Relaxed structures: Ga6N4PAs

One point defect at a time was put into Ga6N4PAs: N vacancy (site 2 of 4); Ga vacancy (site 1 of 6); Ga interstitial. The perfect cell has 36 atoms. Its lattice was held, and the atoms relaxed.

Ga6N4PAs (P3m1), relaxed in r2SCAN (VASP):
{"group": "P3m1", "cell": {"a": 3.421, "c": 17.048}, "sites": [["As", "1a", 0, 0, 0.3628], ["Ga", "1a", 0, 0, 0.1459], ["Ga", "1a", 0, 0, 0.5043], ["Ga", "1a", 0, 0, 0.8503], ["Ga", "1b", "1/3", "2/3", 0.294], ["Ga", "1b", "1/3", "2/3", 0.7022], ["Ga", "1b", "1/3", "2/3", 0.9979], ["N", "1a", 0, 0, 0.0313], ["N", "1a", 0, 0, 0.7353], ["N", "1b", "1/3", "2/3", 0.1795], ["N", "1b", "1/3", "2/3", 0.8831], ["P", "1b", "1/3", "2/3", 0.5634]]}

Ga6N4PAs (P3m1), relaxed in PBEsol (Quantum ESPRESSO):
{"group": "P3m1", "cell": {"a": 3.403, "c": 17.113}, "sites": [["As", "1a", 0, 0, 0.3641], ["Ga", "1a", 0, 0, 0.1442], ["Ga", "1a", 0, 0, 0.5057], ["Ga", "1a", 0, 0, 0.8509], ["Ga", "1c", "2/3", "1/3", 0.2904], ["Ga", "1c", "2/3", "1/3", 0.7047], ["Ga", "1c", "2/3", "1/3", 0.9973], ["N", "1a", 0, 0, 0.0302], ["N", "1a", 0, 0, 0.7361], ["N", "1c", "2/3", "1/3", 0.1778], ["N", "1c", "2/3", "1/3", 0.8829], ["P", "1c", "2/3", "1/3", 0.5657]]}

Ga6N4PAs (P3m1), relaxed in SG4 (VASP):
{"group": "P3m1", "cell": {"a": 3.393, "c": 17.092}, "sites": [["As", "1a", 0, 0, 0.6359], ["Ga", "1a", 0, 0, 0.1489], ["Ga", "1a", 0, 0, 0.4942], ["Ga", "1a", 0, 0, 0.8561], ["Ga", "1c", "2/3", "1/3", 0.0028], ["Ga", "1c", "2/3", "1/3", 0.2948], ["Ga", "1c", "2/3", "1/3", 0.7103], ["N", "1a", 0, 0, 0.2636], ["N", "1a", 0, 0, 0.97], ["N", "1c", "2/3", "1/3", 0.117], ["N", "1c", "2/3", "1/3", 0.8227], ["P", "1c", "2/3", "1/3", 0.4337]]}

A neutral N vacancy (site 2 of 4) in Ga6N4PAs (P3m1), 36-atom cell, relaxed in r2SCAN (VASP):
{"group": "P31m", "cell": {"a": 5.926, "c": 17.048}, "sites": [["As", "3c", 0, 0.6652, 0.3632], ["Ga", "1a", 0, 0, 0.2937], ["Ga", "1a", 0, 0, 0.7041], ["Ga", "1a", 0, 0, 0.9811], ["Ga", "2b", "1/3", "2/3", 0.292], ["Ga", "2b", "1/3", "2/3", 0.7047], ["Ga", "2b", "1/3", "2/3", 0.9985], ["Ga", "3c", 0, 0.6535, 0.8534], ["Ga", "3c", 0, 0.6661, 0.5056], ["Ga", "3c", 0, 0.6707, 0.1438], ["N", "1a", 0, 0, 0.1799], ["N", "2b", "1/3", "2/3", 0.1781], ["N", "2b", "1/3", "2/3", 0.8837], ["N", "3c", 0, 0.6667, 0.0296], ["N", "3c", 0, 0.6682, 0.7375], ["P", "1a", 0, 0, 0.5644], ["P", "2b", "1/3", "2/3", 0.5652]]}

A neutral N vacancy (site 2 of 4) in Ga6N4PAs (P3m1), 36-atom cell, relaxed in PBEsol (Quantum ESPRESSO):
{"group": "P31m", "cell": {"a": 5.893, "c": 17.113}, "sites": [["As", "3c", 0, 0.3352, 0.6358], ["Ga", "1a", 0, 0, 0.0202], ["Ga", "1a", 0, 0, 0.2938], ["Ga", "1a", 0, 0, 0.709], ["Ga", "2b", "1/3", "2/3", 0.0028], ["Ga", "2b", "1/3", "2/3", 0.2925], ["Ga", "2b", "1/3", "2/3", 0.7109], ["Ga", "3c", 0, 0.3292, 0.8581], ["Ga", "3c", 0, 0.3346, 0.4932], ["Ga", "3c", 0, 0.3411, 0.1456], ["N", "1a", 0, 0, 0.8214], ["N", "2b", "1/3", "2/3", 0.1168], ["N", "2b", "1/3", "2/3", 0.8234], ["N", "3c", 0, 0.3316, 0.2616], ["N", "3c", 0, 0.3331, 0.9714], ["P", "1a", 0, 0, 0.4338], ["P", "2b", "1/3", "2/3", 0.4325]]}

A neutral Ga vacancy (site 1 of 6) in Ga6N4PAs (P3m1), 36-atom cell, spin-polarized, relaxed in r2SCAN (VASP):
{"group": "P31m", "cell": {"a": 5.926, "c": 17.048}, "sites": [["As", "1a", 0, 0, 0.3661], ["As", "2b", "1/3", "2/3", 0.362], ["Ga", "1a", 0, 0, 0.1404], ["Ga", "1a", 0, 0, 0.5087], ["Ga", "2b", "1/3", "2/3", 0.1441], ["Ga", "2b", "1/3", "2/3", 0.5033], ["Ga", "2b", "1/3", "2/3", 0.8485], ["Ga", "3c", 0, 0.3236, 0.7098], ["Ga", "3c", 0, 0.3287, 0.2911], ["Ga", "3c", 0, 0.3378, 0.9948], ["N", "1a", 0, 0, 0.0271], ["N", "1a", 0, 0, 0.727], ["N", "2b", "1/3", "2/3", 0.0334], ["N", "2b", "1/3", "2/3", 0.7335], ["N", "3c", 0, 0.3305, 0.1792], ["N", "3c", 0, 0.41, 0.8871], ["P", "3c", 0, 0.3382, 0.5647]]}

A neutral Ga vacancy (site 1 of 6) in Ga6N4PAs (P3m1), 36-atom cell, spin-polarized, relaxed in PBEsol (Quantum ESPRESSO):
{"group": "P31m", "cell": {"a": 5.893, "c": 17.113}, "sites": [["As", "1a", 0, 0, 0.632], ["As", "2b", "1/3", "2/3", 0.6374], ["Ga", "1a", 0, 0, 0.489], ["Ga", "1a", 0, 0, 0.8617], ["Ga", "2b", "1/3", "2/3", 0.1493], ["Ga", "2b", "1/3", "2/3", 0.4966], ["Ga", "2b", "1/3", "2/3", 0.8584], ["Ga", "3c", 0, 0.6643, 0.0076], ["Ga", "3c", 0, 0.6728, 0.7118], ["Ga", "3c", 0, 0.6753, 0.2846], ["N", "1a", 0, 0, 0.2737], ["N", "1a", 0, 0, 0.9736], ["N", "2b", "1/3", "2/3", 0.2652], ["N", "2b", "1/3", "2/3", 0.9683], ["N", "3c", 0, 0.601, 0.1149], ["N", "3c", 0, 0.6696, 0.8224], ["P", "3c", 0, 0.6593, 0.4321]]}

A neutral Ga interstitial in Ga6N4PAs (P3m1), 36-atom cell, relaxed in r2SCAN (VASP) (doubtful: the cell, or its vacuum, may be too small for this result):
37
Lattice="0 5.9262 0 -5.1322 2.9631 0 0 0 17.0485" pbc="T T T"
Ga -4.974 6.85 0.049
Ga -1.534 0.929 0.06
Ga -3.259 3.879 0.106
N -1.595 0.951 1.981
N -3.316 3.902 2.041
N -5.034 6.87 1.974
Ga -1.588 2.906 2.502
Ga -3.32 5.921 2.456
Ga -5.06 8.829 2.489
N -1.644 2.921 4.439
N -3.373 5.947 4.366
N -5.118 8.843 4.417
Ga -3.377 3.948 4.781
Ga -5.072 6.887 4.961
Ga -1.688 6.872 4.965
P -3.726 4.224 6.991
P -0.093 3.952 7.319
P -2.012 6.931 7.326
Ga -2.08 3.137 7.989
Ga -0.148 0.087 8.124
Ga -3.589 5.908 8.616
Ga -0.69 2.517 10.011
As -3.746 3.46 9.968
As -3.042 7.166 10.885
As -1.19 4.912 11.186
Ga -1.008 1.15 12.32
Ga -3.282 4.281 12.261
Ga -4.841 6.399 12.386
N -1.469 0.921 14.221
N -3.2 3.838 14.164
N -4.898 6.822 14.287
Ga -4.902 2.867 14.697
Ga -1.517 2.889 14.713
Ga -3.172 5.848 14.718
N -4.95 2.9 16.627
N -1.558 2.902 16.635
N -3.234 5.845 16.642

A neutral Ga interstitial in Ga6N4PAs (P3m1), 36-atom cell, relaxed in PBEsol (Quantum ESPRESSO) (doubtful: the cell, or its vacuum, may be too small for this result):
37
Lattice="0 5.8933 0 -5.1038 2.9467 0 0 0 17.1128" pbc="T T T"
Ga -1.508 0.907 0.065
Ga -3.222 3.843 0.108
Ga -4.929 6.796 0.058
N -1.565 0.925 1.993
N -3.277 3.858 2.049
N -4.988 6.81 1.988
Ga -1.56 2.871 2.526
Ga -3.282 5.86 2.473
Ga -5.009 8.758 2.511
N -3.33 5.883 4.384
N -5.067 8.765 4.447
N -1.615 2.88 4.475
Ga -3.339 3.892 4.833
Ga -5.015 6.82 5.007
Ga -1.658 6.804 4.991
P -3.831 4.368 7.004
P -2.122 6.907 7.345
P -0.063 3.929 7.379
Ga -2.141 3.196 7.88
Ga -0.219 0.131 8.129
Ga -3.561 5.925 8.845
As -3.727 3.514 9.942
Ga -0.792 2.485 9.958
As -3.026 7.21 11.028
As -1.199 4.921 11.13
Ga -3.255 4.2 12.291
Ga -0.934 1.122 12.387
Ga -4.875 6.369 12.406
N -3.16 3.821 14.211
N -1.444 0.901 14.282
N -4.861 6.776 14.317
Ga -4.856 2.84 14.755
Ga -1.489 2.861 14.771
Ga -3.144 5.81 14.765
N -4.903 2.867 16.689
N -1.53 2.871 16.697
N -3.204 5.8 16.699
